Relaxed structures: CaZrO3

Films of CaZrO3 with (11-20) faces were cut to different thicknesses. Each has the bulk's composition, and bare surfaces. Indices refer to the conventional cell of the ordered crystal (R3c). The in-plane lattice was held at the bulk's, and all atoms relaxed.

The (11-20) surface of CaZrO3 (R3c), 5.6 Å film, relaxed in r2SCAN (VASP):
20
Lattice="8.1056 0.0058 0 -0.1923 5.7945 0 0 0 18.2043" pbc="T T F"
O 6.31 1.569 6.782
O 1.941 3.556 6.868
Ca 4.204 2.749 7.197
O 4.169 5.172 7.223
Ca -0.03 2.765 7.655
Zr 6.044 5.737 7.847
Zr 2.213 5.167 7.933
O 0.056 5.383 8.111
O 2.72 1.424 8.527
O 5.959 3.635 8.567
O 6.055 0.738 9.637
O 2.624 4.322 9.677
O 0.152 2.486 10.093
Zr 2.309 2.27 10.272
Zr 6.14 2.84 10.357
Ca -0.126 5.662 10.55
O 4.266 2.275 10.981
Ca 4.108 5.646 11.007
O 2.037 0.659 11.336
O 6.214 4.467 11.422

The (11-20) surface of CaZrO3 (R3c), 5.6 Å film, relaxed in PBEsol (VASP):
20
Lattice="8.0643 0.0007 0 -0.1949 5.7673 0 0 0 18.2043" pbc="T T F"
O 6.276 1.571 6.794
O 1.925 3.523 6.897
Ca 4.183 2.743 7.212
O 4.146 5.131 7.221
Ca -0.05 2.776 7.665
Zr 6.007 5.711 7.853
Zr 2.202 5.135 7.953
O 0.049 5.346 8.122
O 2.736 1.409 8.518
O 5.92 3.617 8.566
O 6.018 0.733 9.638
O 2.639 4.293 9.687
O 0.147 2.462 10.082
Zr 2.3 2.251 10.251
Zr 6.104 2.828 10.352
Ca -0.147 5.66 10.539
O 4.243 2.247 10.983
Ca 4.085 5.627 10.992
O 2.022 0.639 11.307
O 6.178 4.455 11.41

The (11-20) surface of CaZrO3 (R3c), 8.4 Å film, relaxed in r2SCAN (VASP):
30
Lattice="8.1056 0.0058 0 -0.1923 5.7945 0 0 0 21.0208" pbc="T T F"
O 6.229 1.592 6.784
O 1.94 3.479 6.911
O 4.161 5.131 7.142
Ca 4.199 2.718 7.481
Ca 8.001 2.795 7.64
Zr 6.028 5.694 7.732
Zr 2.182 5.219 7.759
O 0.048 5.439 7.906
O 6.004 3.647 8.753
O 2.848 1.309 8.855
O 6.011 0.714 9.518
O 2.543 4.354 9.507
O 0.225 2.387 9.914
Ca -0.116 5.779 10.374
Zr 2.201 2.583 10.481
Zr 6.254 2.586 10.54
Ca 3.937 5.782 10.647
O 4.278 2.39 11.107
O 1.958 0.711 11.503
O 6.595 4.357 11.514
O 6.901 1.312 12.166
O 1.951 3.644 12.268
O 4.1 5.442 13.115
Zr 6.235 5.222 13.261
Zr 1.975 5.691 13.289
Ca 3.949 2.792 13.381
Ca 0.146 2.715 13.54
O 0.109 5.128 13.879
O 5.993 3.482 14.11
O 2.176 1.59 14.237

The (11-20) surface of CaZrO3 (R3c), 8.4 Å film, relaxed in PBEsol (VASP):
30
Lattice="8.0643 0.0007 0 -0.1949 5.7673 0 0 0 21.0208" pbc="T T F"
O 6.194 1.597 6.813
O 1.927 3.447 6.942
O 4.14 5.094 7.141
Ca 4.18 2.709 7.508
Ca 7.946 2.804 7.66
Zr 5.992 5.667 7.748
Zr 2.173 5.191 7.773
O 0.039 5.393 7.913
O 5.964 3.627 8.767
O 2.846 1.299 8.865
O 5.974 0.702 9.533
O 2.547 4.335 9.515
O 0.218 2.367 9.904
Ca -0.124 5.76 10.373
Zr 2.187 2.568 10.475
Zr 6.219 2.569 10.545
Ca 3.908 5.76 10.648
O 4.25 2.367 11.116
O 1.942 0.702 11.487
O 6.579 4.336 11.506
O 6.878 1.299 12.156
O 1.932 3.627 12.254
O 4.071 5.393 13.107
Zr 6.205 5.192 13.248
Zr 1.96 5.667 13.273
Ca 3.914 2.803 13.361
Ca 0.148 2.709 13.513
O 0.108 5.094 13.88
O 5.96 3.448 14.078
O 2.162 1.596 14.208

The (11-20) surface of CaZrO3 (R3c), 11.3 Å film, relaxed in r2SCAN (VASP):
40
Lattice="8.1056 0.0058 0 -0.1923 5.7945 0 0 0 23.8373" pbc="T T F"
O 6.2 1.613 6.794
O 1.947 3.468 6.875
O 4.155 5.119 7.206
Ca 4.195 2.725 7.465
Ca 8.009 2.782 7.61
Zr 2.143 5.202 7.746
Zr 6.028 5.715 7.755
O 0.034 5.444 7.851
O 6.038 3.677 8.748
O 2.829 1.307 8.827
O 6.024 0.701 9.55
O 2.38 4.362 9.52
O 0.214 2.319 9.877
Ca -0.081 5.723 10.439
Zr 2.173 2.509 10.455
Zr 6.269 2.652 10.503
Ca 3.875 5.79 10.567
O 4.275 2.473 11.012
O 1.985 0.727 11.59
O 6.782 4.218 11.697
O 6.878 1.321 12.141
O 1.889 3.624 12.247
O 4.179 5.37 12.825
Ca 3.971 2.893 13.271
Zr 6.172 5.55 13.335
Ca 0.015 2.826 13.399
Zr 2.077 5.406 13.383
O 0.118 5.217 13.96
O 2.476 1.465 14.318
O 5.928 3.598 14.287
O 2.733 4.205 15.01
O 6.134 0.78 15.09
O 0.13 2.547 15.986
Zr 2.239 2.305 16.091
Zr 6.125 2.818 16.082
Ca 7.913 5.679 16.227
Ca 4.099 5.622 16.373
O 4.252 2.221 16.631
O 2.044 0.571 16.963
O 6.104 4.51 17.044

The (11-20) surface of CaZrO3 (R3c), 11.3 Å film, relaxed in PBEsol (VASP):
40
Lattice="8.0643 0.0007 0 -0.1949 5.7673 0 0 0 23.8373" pbc="T T F"
O 6.168 1.618 6.828
O 1.939 3.437 6.915
O 4.134 5.084 7.219
Ca 4.176 2.717 7.496
Ca 7.954 2.796 7.636
Zr 2.133 5.176 7.772
Zr 5.994 5.69 7.779
O 0.025 5.392 7.866
O 2.826 1.298 8.843
O 5.997 3.659 8.766
O 2.374 4.347 9.544
O 5.99 0.689 9.575
O 0.207 2.3 9.872
Zr 2.158 2.493 10.459
Zr 6.235 2.635 10.511
Ca -0.089 5.701 10.451
Ca 4.043 0.001 10.577
O 4.25 2.449 11.025
O 1.968 0.717 11.589
O 6.76 4.194 11.701
O 6.858 1.311 12.136
O 1.871 3.601 12.249
O 4.152 5.332 12.813
Ca 3.945 2.885 13.26
Zr 6.137 5.518 13.326
Ca 0.008 2.817 13.387
Zr 2.061 5.376 13.378
O 0.11 5.184 13.965
O 2.471 1.463 14.293
O 5.893 3.573 14.262
O 2.728 4.182 14.994
O 6.095 0.775 15.071
O 0.123 2.508 15.971
Zr 2.23 2.292 16.065
Zr 6.091 2.806 16.058
Ca 7.857 5.68 16.201
Ca 4.078 5.6 16.341
O 4.232 2.2 16.618
O 2.036 0.554 16.922
O 6.071 4.501 17.01
